WReMo2S8 (Pmm2)

This crystal was derived from WMo3S8 (Pmm2; itself made from MoS2 by substitution) by replacing 33.3% of the Mo by Re in an ordered pattern.

We optimised the atoms and lattice with plane-wave PBE+D3(BJ) in VASP, keeping the symmetry.

Computing times, on virtual CPUs of a shared server
Method | k-points | One run
PBE+D3(BJ) (VASP) | 10×3×6 | 4.5 min on 2 CPUs
TPSS (VASP) | 10×3×6 | 4.2 min on 4 CPUs
One run is the wall time to compute the 12-atom cell from scratch, at fixed geometry with those k-points, plus any analysis of its bands, orbitals and charges, which differs between methods.

The density of states is a broadened average over interpolated bands, and can be 20% or more from the value at the Fermi level itself. The formation energy's elemental references include the S8 molecule.

The crystal is orthorhombic (Pmm2). Its primitive cell in extended XYZ format, in Å:
12
Lattice="-3.1373 0 0 0 12.0683 0 0 0 -5.457" pbc="T T T"
S -1.569 4.521 -0.907
S 0 1.574 -1.815
S -1.569 7.547 -0.907
S 0 10.494 -1.815
S 0 4.407 -3.648
S -1.569 1.574 -4.544
S 0 7.661 -3.648
S -1.569 10.495 -4.544
Re 0 6.034 -1.924
Mo 0 0 -3.637
Mo -1.569 6.034 -4.452
W -1.569 0 -0.9

Property | PBE+D3(BJ)
Formation energy (eV/atom) | −0.840
Volume per atom (Å³) | 17.22
Density of states within 0.4 eV of E_F (states/eV per atom) | 0.24

It has no band gap in PBE+D3(BJ), and the states at the Fermi level are mainly Re d, Mo d and S p.